Relaxed structures: ZrCu3

Films of ZrCu3 were cut with (0001) or (10-10) faces. Each has the bulk's composition, and bare surfaces. The in-plane lattice was held at the bulk's, and all atoms relaxed.

The (10-10) surface of ZrCu3 (P63/mmc), 9.7 Å film, relaxed in r2SCAN:
16
Lattice="5.6488 0 0 0 4.1887 0 0 0 21.0808" pbc="T T F"
Zr 0 3.142 6.77
Cu 2.824 3.142 6.837
Cu 1.636 1.047 7.358
Cu 4.013 1.047 7.358
Cu 1.596 3.142 8.978
Cu 4.053 3.142 8.978
Zr 0 1.047 9.511
Cu 2.824 1.047 9.768
Cu 0 3.142 11.313
Zr 2.824 3.142 11.57
Cu 1.228 1.047 12.102
Cu 4.42 1.047 12.102
Cu 1.189 3.142 13.723
Cu 4.46 3.142 13.723
Cu 0 1.047 14.244
Zr 2.824 1.047 14.31

The (10-10) surface of ZrCu3 (P63/mmc), 9.7 Å film, relaxed in PBEsol:
16
Lattice="5.5986 0 0 0 4.1791 0 0 0 21.0808" pbc="T T F"
Zr 0 3.134 6.797
Cu 2.799 3.134 6.859
Cu 1.611 1.045 7.381
Cu 3.988 1.045 7.381
Cu 1.572 3.134 8.994
Cu 4.026 3.134 8.994
Zr 0 1.045 9.525
Cu 2.799 1.045 9.783
Cu 0 3.134 11.298
Zr 2.799 3.134 11.556
Cu 1.227 1.045 12.087
Cu 4.372 1.045 12.087
Cu 1.188 3.134 13.7
Cu 4.41 3.134 13.7
Cu 0 1.045 14.222
Zr 2.799 1.045 14.283
